InSrN (P42/mmc)

This crystal was modelled from LiSrN (P42/mmc) by replacing Li by In.

The geometry is from PBE (VASP, 520 eV cutoff) under symmetry constraints. Values from the machine-learned potential PET-MAD-S 1.6 follow a separate relaxation.

Computing times, on virtual CPUs of a shared server
Method | k-points | One run
PBE (VASP) | 10×10×6 | 2.8 min on 1 CPU
TPSS (VASP) | 10×10×6 | 6.2 min on 2 CPUs
PET-MAD-S 1.6 | n/a | under 1 s on 1 CPU
One run is the wall time to compute the 6-atom cell from scratch, at fixed geometry with those k-points, plus any analysis of its bands, orbitals and charges, which differs between methods.

A machine-learned potential finds that this structure, once disturbed, distorts and gains at least 120 meV per atom. The density of states is a broadened average over interpolated bands, and can be 20% or more from the value at the Fermi level itself.

data_InSrN
_symmetry_space_group_name_H-M 'P42/mmc'
_symmetry_Int_Tables_number 131
_cell_length_a 4.346
_cell_length_b 4.346
_cell_length_c 7.217
_cell_angle_alpha 90
_cell_angle_beta 90
_cell_angle_gamma 90
loop_
_atom_site_label
_atom_site_fract_x
_atom_site_fract_y
_atom_site_fract_z
In1 0.5 0.5 0
N1 0 0.5 0
Sr1 0 0 0.25

Property | PBE | PET-MAD-S 1.6
Formation energy (eV/atom) | −0.153 | −0.308
Volume per atom (Å³) | 22.71 | 21.49
Bulk modulus (GPa) | 51 | 61
Density of states at E_F (states/eV per atom) | 0.49 | n/a
Shear modulus (GPa) | 31 | 35
Debye temperature from elasticity (K) | 281 | 299

It has no band gap in PBE, and the states at the Fermi level are mainly N p and In p.

At 0 K, PET-MAD-S 1.6 finds it unstable, with imaginary vibration at the zone centre (down to 207i cm⁻¹).